Relaxed structures: GeO2

Hydrostatic pressure was applied to GeO2. The atoms and the lattice relaxed at each pressure.

GeO2 (P42/mnm), at 1.5 GPa, relaxed in PBEsol (Quantum ESPRESSO):
{"group": "P4_2/mnm", "cell": {"a": 4.418, "c": 2.883}, "sites": [["Ge", "2a", 0, 0, 0], ["O", "4f", 0.1939, 0.8061, 0.5]]}

GeO2 (P42/mnm), at 1.5 GPa, relaxed in PBE (GPAW):
{"group": "P4_2/mnm", "cell": {"a": 4.474, "c": 2.908}, "sites": [["Ge", "2a", 0, 0, 0], ["O", "4f", 0.1935, 0.8065, 0.5]]}

GeO2 (P42/mnm), at 1.5 GPa, relaxed in r2SCAN+D3(BJ) (GPAW):
{"group": "P4_2/mnm", "cell": {"a": 4.394, "c": 2.868}, "sites": [["Ge", "2a", 0, 0, 0], ["O", "4f", 0.1945, 0.8055, 0.5]]}

GeO2 (P42/mnm), at 3 GPa, relaxed in PBE (GPAW):
{"group": "P4_2/mnm", "cell": {"a": 4.461, "c": 2.905}, "sites": [["Ge", "2a", 0, 0, 0], ["O", "4f", 0.1937, 0.8063, 0.5]]}

GeO2 (P42/mnm), at 3 GPa, relaxed in r2SCAN+D3(BJ) (GPAW):
{"group": "P4_2/mnm", "cell": {"a": 4.384, "c": 2.865}, "sites": [["Ge", "2a", 0, 0, 0], ["O", "4f", 0.1946, 0.8054, 0.5]]}

GeO2 (P42/mnm), at 6 GPa, relaxed in PBE (GPAW):
{"group": "P4_2/mnm", "cell": {"a": 4.437, "c": 2.899}, "sites": [["Ge", "2a", 0, 0, 0], ["O", "4f", 0.1941, 0.8059, 0.5]]}

GeO2 (P42/mnm), at 6 GPa, relaxed in r2SCAN+D3(BJ) (GPAW):
{"group": "P4_2/mnm", "cell": {"a": 4.366, "c": 2.859}, "sites": [["Ge", "2a", 0, 0, 0], ["O", "4f", 0.1949, 0.8051, 0.5]]}
